Relaxed structures: MgCdGe2P4

In MgCdGe2P4, one Cd atom in 5 was replaced by Zn or Ag. All runs used one cell of 40 atoms, in which the atoms and the lattice relaxed.

MgCdGe2P4 (I-4), relaxed in HISS:
{"group": "I-4", "cell": {"a": 5.731, "c": 10.665}, "sites": [["Cd", "2c", 0, 0.5, 0.25], ["Ge", "2b", 0, 0, 0.5], ["Ge", "2d", 0, 0.5, 0.75], ["Mg", "2a", 0, 0, 0], ["P", "8g", 0.2164, 0.7474, 0.6234]]}

Zn substituting for Cd in MgCdGe2P4 (I-4), 1 in 5, relaxed in r2SCAN:
{"group": "I-4", "cell": {"a": 12.792, "c": 10.744}, "sites": [["Cd", "8g", 0.098, 0.8014, 0.7506], ["Ge", "2a", 0, 0, 0], ["Ge", "2d", 0, 0.5, 0.75], ["Ge", "8g", 0.0987, 0.3016, 0.4982], ["Ge", "8g", 0.1007, 0.7965, 0.2514], ["Mg", "2b", 0, 0, 0.5], ["Mg", "8g", 0.0983, 0.3007, 0.0024], ["P", "8g", 0.0389, 0.6427, 0.6236], ["P", "8g", 0.0415, 0.1622, 0.3767], ["P", "8g", 0.06, 0.6487, 0.1313], ["P", "8g", 0.0609, 0.1375, 0.8776], ["P", "8g", 0.2382, 0.2448, 0.6215], ["Zn", "2c", 0, 0.5, 0.25]]}

Zn substituting for Cd in MgCdGe2P4 (I-4), 1 in 5, relaxed in PBEsol:
{"group": "I-4", "cell": {"a": 12.738, "c": 10.728}, "sites": [["Cd", "8g", 0.0979, 0.8015, 0.7507], ["Ge", "2a", 0, 0, 0], ["Ge", "2d", 0, 0.5, 0.75], ["Ge", "8g", 0.0987, 0.3016, 0.4981], ["Ge", "8g", 0.1009, 0.7964, 0.2515], ["Mg", "2b", 0, 0, 0.5], ["Mg", "8g", 0.0979, 0.3008, 0.0026], ["P", "8g", 0.0395, 0.6436, 0.624], ["P", "8g", 0.0424, 0.1615, 0.3762], ["P", "8g", 0.0596, 0.6479, 0.132], ["P", "8g", 0.0602, 0.1381, 0.8771], ["P", "8g", 0.2389, 0.2458, 0.6218], ["Zn", "2c", 0, 0.5, 0.25]]}

Zn substituting for Cd in MgCdGe2P4 (I-4), 1 in 5, relaxed in r2SCAN+rVV10:
{"group": "I-4", "cell": {"a": 12.759, "c": 10.703}, "sites": [["Cd", "8g", 0.0979, 0.8015, 0.7506], ["Ge", "2a", 0, 0, 0], ["Ge", "2d", 0, 0.5, 0.75], ["Ge", "8g", 0.0987, 0.3016, 0.4982], ["Ge", "8g", 0.1008, 0.7964, 0.2514], ["Mg", "2b", 0, 0, 0.5], ["Mg", "8g", 0.0982, 0.3007, 0.0024], ["P", "8g", 0.039, 0.6428, 0.6236], ["P", "8g", 0.0416, 0.162, 0.3767], ["P", "8g", 0.0599, 0.6485, 0.1314], ["P", "8g", 0.061, 0.1376, 0.8776], ["P", "8g", 0.2384, 0.245, 0.6214], ["Zn", "2c", 0, 0.5, 0.25]]}

Zn substituting for Cd in MgCdGe2P4 (I-4), 1 in 5, relaxed in HISS:
{"group": "I-4", "cell": {"a": 12.74, "c": 10.677}, "sites": [["Cd", "8g", 0.0983, 0.8012, 0.7505], ["Ge", "2a", 0, 0, 0], ["Ge", "2d", 0, 0.5, 0.75], ["Ge", "8g", 0.0989, 0.3015, 0.4983], ["Ge", "8g", 0.1006, 0.7969, 0.2512], ["Mg", "2b", 0, 0, 0.5], ["Mg", "8g", 0.0985, 0.3007, 0.0021], ["P", "8g", 0.038, 0.6425, 0.6237], ["P", "8g", 0.0415, 0.1628, 0.3766], ["P", "8g", 0.0607, 0.1369, 0.8774], ["P", "8g", 0.0609, 0.6497, 0.1308], ["P", "8g", 0.2375, 0.2444, 0.6218], ["Zn", "2c", 0, 0.5, 0.25]]}

Ag substituting for Cd in MgCdGe2P4 (I-4), 1 in 5, spin-polarized, relaxed in r2SCAN:
{"group": "I-4", "cell": {"a": 12.9, "c": 10.619}, "sites": [["Ag", "2c", 0, 0.5, 0.25], ["Cd", "8g", 0.1001, 0.7987, 0.7497], ["Ge", "2a", 0, 0, 0], ["Ge", "2d", 0, 0.5, 0.75], ["Ge", "8g", 0.0985, 0.301, 0.4955], ["Ge", "8g", 0.1024, 0.8025, 0.2501], ["Mg", "2b", 0, 0, 0.5], ["Mg", "8g", 0.0985, 0.3021, 0.0069], ["P", "8g", 0.0384, 0.6416, 0.6213], ["P", "8g", 0.0418, 0.161, 0.3749], ["P", "8g", 0.0562, 0.1401, 0.8796], ["P", "8g", 0.0635, 0.6553, 0.1335], ["P", "8g", 0.2357, 0.2437, 0.6212]]}

Ag substituting for Cd in MgCdGe2P4 (I-4), 1 in 5, spin-polarized, relaxed in PBEsol:
{"group": "I-4", "cell": {"a": 12.83, "c": 10.617}, "sites": [["Ag", "2c", 0, 0.5, 0.25], ["Cd", "8g", 0.1002, 0.7991, 0.75], ["Ge", "2a", 0, 0, 0], ["Ge", "2d", 0, 0.5, 0.75], ["Ge", "8g", 0.0986, 0.3013, 0.496], ["Ge", "8g", 0.102, 0.8018, 0.2495], ["Mg", "2b", 0, 0, 0.5], ["Mg", "8g", 0.0984, 0.3022, 0.0064], ["P", "8g", 0.039, 0.6427, 0.6224], ["P", "8g", 0.0427, 0.1607, 0.3745], ["P", "8g", 0.0555, 0.1407, 0.879], ["P", "8g", 0.0624, 0.6533, 0.1337], ["P", "8g", 0.2366, 0.2442, 0.622]]}

Ag substituting for Cd in MgCdGe2P4 (I-4), 1 in 5, spin-polarized, relaxed in r2SCAN+rVV10:
{"group": "I-4", "cell": {"a": 12.87, "c": 10.569}, "sites": [["Ag", "2c", 0, 0.5, 0.25], ["Cd", "8g", 0.1002, 0.7985, 0.7496], ["Ge", "2a", 0, 0, 0], ["Ge", "2d", 0, 0.5, 0.75], ["Ge", "8g", 0.0984, 0.3011, 0.4953], ["Ge", "8g", 0.1026, 0.8027, 0.2501], ["Mg", "2b", 0, 0, 0.5], ["Mg", "8g", 0.0983, 0.3021, 0.0073], ["P", "8g", 0.0386, 0.6416, 0.6211], ["P", "8g", 0.0418, 0.1609, 0.3748], ["P", "8g", 0.056, 0.1404, 0.8797], ["P", "8g", 0.0635, 0.6553, 0.1339], ["P", "8g", 0.2357, 0.2439, 0.621]]}

Ag substituting for Cd in MgCdGe2P4 (I-4), 1 in 5, spin-polarized, relaxed in HISS:
{"group": "I-4", "cell": {"a": 12.849, "c": 10.548}, "sites": [["Ag", "2c", 0, 0.5, 0.25], ["Cd", "8g", 0.1002, 0.7985, 0.7497], ["Ge", "2a", 0, 0, 0], ["Ge", "2d", 0, 0.5, 0.75], ["Ge", "8g", 0.0985, 0.301, 0.4952], ["Ge", "8g", 0.1025, 0.8029, 0.2505], ["Mg", "2b", 0, 0, 0.5], ["Mg", "8g", 0.0984, 0.3021, 0.007], ["P", "8g", 0.0376, 0.6414, 0.6213], ["P", "8g", 0.0416, 0.1616, 0.3749], ["P", "8g", 0.0563, 0.1394, 0.8794], ["P", "8g", 0.0645, 0.6564, 0.1336], ["P", "8g", 0.2349, 0.2436, 0.621]]}
